Relaxed structures: MgY2Cu2

In MgY2Cu2, every Mg atom was replaced by Li, Zn or Cd. Each began in the structure of MgY2Cu2, and the atoms and the lattice relaxed within its symmetry.

MgY2Cu2 (P4/mbm), relaxed in r2SCAN:
{"group": "P4/mbm", "cell": {"a": 7.658, "c": 3.675}, "sites": [["Cu", "4h", 0.1215, 0.3785, 0.5], ["Mg", "2b", 0, 0, 0.5], ["Y", "4g", 0.1697, 0.6697, 0]]}

MgY2Cu2 (P4/mbm), relaxed in PBEsol:
{"group": "P4/mbm", "cell": {"a": 7.568, "c": 3.637}, "sites": [["Cu", "4h", 0.1221, 0.3779, 0.5], ["Mg", "2b", 0, 0, 0.5], ["Y", "4g", 0.1694, 0.6694, 0]]}

MgY2Cu2 (P4/mbm), relaxed in r2SCAN+D3(BJ):
{"group": "P4/mbm", "cell": {"a": 7.61, "c": 3.641}, "sites": [["Cu", "4h", 0.1221, 0.3779, 0.5], ["Mg", "2b", 0, 0, 0.5], ["Y", "4g", 0.1697, 0.6697, 0]]}

LiY2Cu2 (P4/mbm), relaxed in PBEsol:
{"group": "P4/mbm", "cell": {"a": 7.549, "c": 3.608}, "sites": [["Cu", "4h", 0.1207, 0.3793, 0.5], ["Li", "2b", 0, 0, 0.5], ["Y", "4g", 0.1707, 0.6707, 0]]}

LiY2Cu2 (P4/mbm), relaxed in r2SCAN+D3(BJ):
{"group": "P4/mbm", "cell": {"a": 7.6, "c": 3.607}, "sites": [["Cu", "4h", 0.1208, 0.3792, 0.5], ["Li", "2b", 0, 0, 0.5], ["Y", "4g", 0.1708, 0.6708, 0]]}

ZnY2Cu2 (P4/mbm), relaxed in PBEsol:
{"group": "P4/mbm", "cell": {"a": 7.162, "c": 3.767}, "sites": [["Cu", "4h", 0.121, 0.379, 0.5], ["Y", "4g", 0.1792, 0.6792, 0], ["Zn", "2b", 0, 0, 0.5]]}

ZnY2Cu2 (P4/mbm), relaxed in r2SCAN+D3(BJ):
{"group": "P4/mbm", "cell": {"a": 7.199, "c": 3.772}, "sites": [["Cu", "4h", 0.1199, 0.3801, 0.5], ["Y", "4g", 0.1807, 0.6807, 0], ["Zn", "2b", 0, 0, 0.5]]}

CdY2Cu2 (P4/mbm), relaxed in r2SCAN:
{"group": "P4/mbm", "cell": {"a": 7.47, "c": 3.765}, "sites": [["Cd", "2b", 0, 0, 0.5], ["Cu", "4h", 0.1182, 0.3818, 0.5], ["Y", "4g", 0.1765, 0.6765, 0]]}

CdY2Cu2 (P4/mbm), relaxed in PBEsol:
{"group": "P4/mbm", "cell": {"a": 7.369, "c": 3.735}, "sites": [["Cd", "2b", 0, 0, 0.5], ["Cu", "4h", 0.1195, 0.3805, 0.5], ["Y", "4g", 0.176, 0.676, 0]]}

CdY2Cu2 (P4/mbm), relaxed in r2SCAN+D3(BJ):
{"group": "P4/mbm", "cell": {"a": 7.42, "c": 3.733}, "sites": [["Cd", "2b", 0, 0, 0.5], ["Cu", "4h", 0.1187, 0.3813, 0.5], ["Y", "4g", 0.1766, 0.6766, 0]]}

CdY2Cu2 (P4/mbm), held on the lattice of MgY2Cu2, relaxed in r2SCAN:
{"group": "P4/mbm", "cell": {"a": 7.659, "c": 3.675}, "sites": [["Cd", "2b", 0, 0, 0.5], ["Cu", "4h", 0.1171, 0.3829, 0.5], ["Y", "4g", 0.1755, 0.6755, 0]]}

CdY2Cu2 (P4/mbm), held on the lattice of MgY2Cu2, relaxed in PBEsol:
{"group": "P4/mbm", "cell": {"a": 7.568, "c": 3.637}, "sites": [["Cd", "2b", 0, 0, 0.5], ["Cu", "4h", 0.1185, 0.3815, 0.5], ["Y", "4g", 0.1746, 0.6746, 0]]}

CdY2Cu2 (P4/mbm), held on the lattice of MgY2Cu2, relaxed in r2SCAN+D3(BJ):
{"group": "P4/mbm", "cell": {"a": 7.611, "c": 3.64}, "sites": [["Cd", "2b", 0, 0, 0.5], ["Cu", "4h", 0.1176, 0.3824, 0.5], ["Y", "4g", 0.1755, 0.6755, 0]]}
